Relaxed structures: Sr2Zn4Ga3Sn

Biaxial strain was applied to Sr2Zn4Ga3Sn in the (110) plane. Positive strain is tensile. The atoms and the rest of the lattice relaxed, so that the only stress is the imposed one.

Sr2Zn4Ga3Sn (P-4m2), -2.4% biaxial strain in the (110) plane, relaxed in r2SCAN (VASP):
{"group": "C222", "cell": {"a": 6.07, "b": 6.352, "c": 10.684}, "sites": [["Ga", "2c", 0, 0.5, 0.5], ["Ga", "4k", 0.25, 0.25, 0.1243], ["Sn", "2d", 0, 0, 0.5], ["Sr", "4k", 0.25, 0.25, 0.7599], ["Zn", "2a", 0, 0, 0], ["Zn", "2b", 0, 0.5, 0], ["Zn", "4k", 0.25, 0.25, 0.3548]]}

Sr2Zn4Ga3Sn (P-4m2), -2.4% biaxial strain in the (110) plane, relaxed in PBEsol (GPAW):
{"group": "C222", "cell": {"a": 6.027, "b": 6.311, "c": 10.629}, "sites": [["Ga", "2c", 0, 0.5, 0.5], ["Ga", "4k", 0.25, 0.25, 0.1247], ["Sn", "2d", 0, 0, 0.5], ["Sr", "4k", 0.25, 0.25, 0.7595], ["Zn", "2a", 0, 0, 0], ["Zn", "2b", 0, 0.5, 0], ["Zn", "4k", 0.25, 0.25, 0.3549]]}

Sr2Zn4Ga3Sn (P-4m2), -1.2% biaxial strain in the (110) plane, relaxed in r2SCAN (VASP):
{"group": "C222", "cell": {"a": 6.145, "b": 6.284, "c": 10.816}, "sites": [["Ga", "2c", 0, 0.5, 0.5], ["Ga", "4k", 0.25, 0.25, 0.1243], ["Sn", "2d", 0, 0, 0.5], ["Sr", "4k", 0.25, 0.25, 0.7604], ["Zn", "2a", 0, 0, 0], ["Zn", "2b", 0, 0.5, 0], ["Zn", "4k", 0.25, 0.25, 0.3539]]}

Sr2Zn4Ga3Sn (P-4m2), -1.2% biaxial strain in the (110) plane, relaxed in PBEsol (GPAW):
{"group": "C222", "cell": {"a": 6.101, "b": 6.242, "c": 10.76}, "sites": [["Ga", "2c", 0, 0.5, 0.5], ["Ga", "4k", 0.25, 0.25, 0.1247], ["Sn", "2d", 0, 0, 0.5], ["Sr", "4k", 0.25, 0.25, 0.76], ["Zn", "2a", 0, 0, 0], ["Zn", "2b", 0, 0.5, 0], ["Zn", "4k", 0.25, 0.25, 0.3541]]}

Sr2Zn4Ga3Sn (P-4m2), +1.2% biaxial strain in the (110) plane, relaxed in r2SCAN (VASP):
{"group": "C222", "cell": {"a": 6.159, "b": 6.294, "c": 11.078}, "sites": [["Ga", "2c", 0, 0.5, 0.5], ["Ga", "4k", 0.25, 0.25, 0.8755], ["Sn", "2d", 0, 0, 0.5], ["Sr", "4k", 0.25, 0.25, 0.2391], ["Zn", "2a", 0, 0, 0], ["Zn", "2b", 0, 0.5, 0], ["Zn", "4k", 0.25, 0.25, 0.6469]]}

Sr2Zn4Ga3Sn (P-4m2), +1.2% biaxial strain in the (110) plane, relaxed in PBEsol (GPAW):
{"group": "C222", "cell": {"a": 6.114, "b": 6.249, "c": 11.021}, "sites": [["Ga", "2c", 0, 0.5, 0.5], ["Ga", "4k", 0.25, 0.25, 0.8749], ["Sn", "2d", 0, 0, 0.5], ["Sr", "4k", 0.25, 0.25, 0.2397], ["Zn", "2a", 0, 0, 0], ["Zn", "2b", 0, 0.5, 0], ["Zn", "4k", 0.25, 0.25, 0.6465]]}

Sr2Zn4Ga3Sn (P-4m2), +2.4% biaxial strain in the (110) plane, relaxed in r2SCAN (VASP):
{"group": "C222", "cell": {"a": 6.101, "b": 6.369, "c": 11.21}, "sites": [["Ga", "2c", 0, 0.5, 0.5], ["Ga", "4k", 0.25, 0.25, 0.8748], ["Sn", "2d", 0, 0, 0.5], ["Sr", "4k", 0.25, 0.25, 0.2395], ["Zn", "2a", 0, 0, 0], ["Zn", "2b", 0, 0.5, 0], ["Zn", "4k", 0.25, 0.25, 0.6463]]}

Sr2Zn4Ga3Sn (P-4m2), +2.4% biaxial strain in the (110) plane, relaxed in PBEsol (GPAW):
{"group": "C222", "cell": {"a": 6.058, "b": 6.323, "c": 11.152}, "sites": [["Ga", "2c", 0, 0.5, 0.5], ["Ga", "4k", 0.25, 0.25, 0.8744], ["Sn", "2d", 0, 0, 0.5], ["Sr", "4k", 0.25, 0.25, 0.2401], ["Zn", "2a", 0, 0, 0], ["Zn", "2b", 0, 0.5, 0], ["Zn", "4k", 0.25, 0.25, 0.6462]]}

Sr2Zn4Ga3Sn (P-4m2), +2.4% biaxial strain in the (110) plane, other dimensions held, relaxed in r2SCAN (VASP):
{"group": "C222", "cell": {"a": 6.22, "b": 6.369, "c": 11.21}, "sites": [["Ga", "2c", 0, 0.5, 0.5], ["Ga", "4k", 0.25, 0.25, 0.8756], ["Sn", "2d", 0, 0, 0.5], ["Sr", "4k", 0.25, 0.25, 0.2389], ["Zn", "2a", 0, 0, 0], ["Zn", "2b", 0, 0.5, 0], ["Zn", "4k", 0.25, 0.25, 0.6461]]}

Sr2Zn4Ga3Sn (P-4m2), +2.4% biaxial strain in the (110) plane, other dimensions held, relaxed in PBEsol (GPAW):
{"group": "C222", "cell": {"a": 6.175, "b": 6.323, "c": 11.152}, "sites": [["Ga", "2c", 0, 0.5, 0.5], ["Ga", "4k", 0.25, 0.25, 0.8753], ["Sn", "2d", 0, 0, 0.5], ["Sr", "4k", 0.25, 0.25, 0.2392], ["Zn", "2a", 0, 0, 0], ["Zn", "2b", 0, 0.5, 0], ["Zn", "4k", 0.25, 0.25, 0.6463]]}
